Relaxed structures: AgCu2AsS4

In AgCu2AsS4, every S atom was replaced by O, Se or Te. Each began in the structure of AgCu2AsS4, and the atoms and the lattice relaxed within its symmetry.

AgCu2AsS4 (Pmn21), relaxed in PBEsol:
{"group": "Pmn2_1", "cell": {"a": 7.619, "b": 6.404, "c": 6.209}, "sites": [["Ag", "2a", 0, 0.8487, 0.0037], ["As", "2a", 0, 0.178, 0.4959], ["Cu", "4b", 0.2489, 0.6715, 0.5022], ["S", "2a", 0, 0.21, 0.8572], ["S", "2a", 0, 0.8385, 0.401], ["S", "4b", 0.2361, 0.3442, 0.3647]]}

AgCu2AsO4 (Pmn21), relaxed in r2SCAN:
{"group": "Pmn2_1", "cell": {"a": 6.734, "b": 5.114, "c": 5.819}, "sites": [["Ag", "2a", 0, 0.8141, 0.044], ["As", "2a", 0, 0.1854, 0.4813], ["Cu", "4b", 0.1899, 0.303, 0.0192], ["O", "2a", 0, 0.2719, 0.7621], ["O", "2a", 0, 0.8551, 0.4528], ["O", "4b", 0.2068, 0.3202, 0.3564]]}

AgCu2AsSe4 (Pmn21), relaxed in r2SCAN:
{"group": "Pmn2_1", "cell": {"a": 8.137, "b": 6.798, "c": 6.584}, "sites": [["Ag", "2a", 0, 0.8517, 0.9987], ["As", "2a", 0, 0.1756, 0.4964], ["Cu", "4b", 0.2475, 0.6721, 0.5027], ["Se", "2a", 0, 0.2151, 0.8612], ["Se", "2a", 0, 0.8343, 0.398], ["Se", "4b", 0.2364, 0.3436, 0.366]]}

AgCu2AsTe4 (Pmn21), relaxed in r2SCAN:
{"group": "Pmn2_1", "cell": {"a": 8.675, "b": 7.32, "c": 7.057}, "sites": [["Ag", "2a", 0, 0.8472, 0.9979], ["As", "2a", 0, 0.1708, 0.4975], ["Cu", "4b", 0.2474, 0.6696, 0.5017], ["Te", "2a", 0, 0.2054, 0.8748], ["Te", "2a", 0, 0.8235, 0.3897], ["Te", "4b", 0.2438, 0.3456, 0.3641]]}

AgCu2AsSe4 (Pmn21), held on the lattice of AgCu2AsS4, relaxed in PBEsol:
{"group": "Pmn2_1", "cell": {"a": 7.619, "b": 6.404, "c": 6.209}, "sites": [["Ag", "2a", 0, 0.003, 0.0465], ["As", "2a", 0, 0.0133, 0.5317], ["Cu", "4b", 0.2409, 0.5022, 0.5623], ["Se", "2a", 0, 0.3668, 0.8211], ["Se", "2a", 0, 0.6648, 0.3265], ["Se", "4b", 0.2452, 0.191, 0.3206]]}

AgCu2AsSe4 (Pmn21), held on the lattice of AgCu2AsS4, relaxed in r2SCAN:
{"group": "Pmn2_1", "cell": {"a": 7.726, "b": 6.435, "c": 6.265}, "sites": [["Ag", "2a", 0, 0.0066, 0.0252], ["As", "2a", 0, 0.0221, 0.5104], ["Cu", "4b", 0.2381, 0.5059, 0.5654], ["Se", "2a", 0, 0.3815, 0.8313], ["Se", "2a", 0, 0.6841, 0.3331], ["Se", "4b", 0.2404, 0.2009, 0.3304]]}
